Relaxed structures: MoSSe

Biaxial strain was applied to a sheet of MoSSe in its plane. Positive strain is tensile. Only the atoms relaxed in the strained cells.

A sheet of MoSSe, -1% biaxial strain in its plane, relaxed in PBE (Quantum ESPRESSO):
3
Lattice="3.2164 0 0 -1.6082 2.7855 0 0 0 16.2372" pbc="T T F"
Se 1.608 0.928 6.493
Mo 0 0 8.209
S 1.608 0.928 9.748
